Ta3Nb3Ga4 (Amm2)

The starting structure is that of Nb3Ga2 (P4/mbm), with half of the Nb replaced by Ta in one ordered arrangement.

Method
The geometry is from PBE (VASP, 450 eV cutoff) under symmetry constraints. Values from the machine-learned potential PET-OMat-S and r2SCAN (VASP) follow a separate relaxation.

Computing times, on virtual CPUs of a shared server
Method | k-points | One run
PBE (VASP) | 9×4×4 | 3 min on 2 CPUs
r2SCAN (VASP) | 9×4×4 | 2.6 min on 6 CPUs
PET-OMat-S | n/a | under 1 s on 1 CPU
One run is the wall time to compute the 10-atom cell from scratch, at fixed geometry with those k-points, plus any analysis of its bands, orbitals and charges, which differs between methods.

The density of states is a broadened average over interpolated bands, and can be 20% or more from the value at the Fermi level itself. The k-mesh alone can make changes of about 3% in the density of states, so its trend here is hardly resolved.

Structure
The crystal is orthorhombic (Amm2). Its primitive cell in POSCAR format:
Ta3Nb3Ga4
1.0
3.5149 0 0
0 4.8988 4.8941
0 -4.8988 4.8941
Ga Nb Ta
4 3 3
Direct
0 0.8746 0.127
0 0.6257 0.6257
0 0.3729 0.3729
0 0.127 0.8746
0 0.5012 0.9996
0 0.9996 0.5012
0.5 0.1747 0.1747
0.5 0.6747 0.3248
0.5 0.8248 0.8248
0.5 0.3248 0.6747

Properties
Formation energy (eV/atom): PBE gives −0.300, PET-OMat-S gives −0.296
Bulk modulus (GPa): PET-OMat-S gives 175
Density of states within 0.4 eV of E_F (states/eV per atom): PBE gives 0.40, r2SCAN gives 0.36

Stability
At 0 K, PET-OMat-S finds no imaginary vibration in a supercell of 80 atoms.